Crystal record: HfZr2MoC4 (C2/m)

The starting structure is that of ZrNbC2 (R-3m), with Nb replaced by equal parts of Hf and Mo in one ordered arrangement.

Method
We optimised the atoms and lattice with plane-wave PBEsol in our DFT code, keeping the symmetry. We then ran the hybrid HSE12 (our DFT code) on the result. For comparison we relaxed it with the machine-learned potential PET-OMat-S.

Computing times, on virtual CPUs of a shared AMD EPYC server
Method | k-points | One run
PBEsol (our DFT code) | 12×12×7 | 85 s on 1 CPU
r2SCAN (VASP) | 12×12×7 | not given
v2-sregTM (VASP) | 12×12×7 | not given
HSE06 (our DFT code) | 11×11×7 | 60 s on 8 CPUs
HSE12 (our DFT code) | 11×11×7 | 89 s on 8 CPUs
PET-OMat-S | n/a | under 1 s on 1 CPU
One run is the wall time to compute the 8-atom cell from scratch, at fixed geometry with those k-points, plus any analysis of its bands, orbitals and charges, which differs between methods.

The formation energy's elemental references include diamond-cubic C. HSE12 tends to make a metal's bands too wide and its moments too large, so a GGA is often nearer to measurement. HSE12 is a refit of the screened hybrid HSE06, with more exact exchange. The density of states is a broadened average over interpolated bands, and can be 20% or more from the value at the Fermi level itself.

Structure
Monoclinic, C2/m (No. 12), with a = 10.699 Å, b = 3.221 Å, c = 5.573 Å, β = 100.1°
C 4i (0.1188, 0, 0.880), 4i (0.6208, 0, 0.366)
Zr 4i (0.2524, 0, 0.249)
Mo 2b (0, 1/2, 0)
Hf 2c (0, 0, 1/2)

Stability
At 0 K, PBEsol finds no imaginary vibration at the zone centre.

Properties
Formation energy (eV/atom): PBEsol gives −0.726, PET-OMat-S gives −0.711
Volume per atom (Å³): PBEsol gives 11.82, PET-OMat-S gives 12.11
Bulk modulus (GPa): PBEsol gives 269, PET-OMat-S gives 246
Density of states at E_F (states/eV per atom): PBEsol gives 0.34, HSE12 gives 0.26
Shear modulus (GPa): PBEsol gives 191, PET-OMat-S gives 171
Debye temperature from elasticity (K): PBEsol gives 671, PET-OMat-S gives 637
Highest phonon at Γ (cm⁻¹): PBEsol gives 684, PET-OMat-S gives 675

It has no band gap in PBEsol, and the states at the Fermi level are mainly C p and Mo d. It has none in HSE06 or HSE12 either.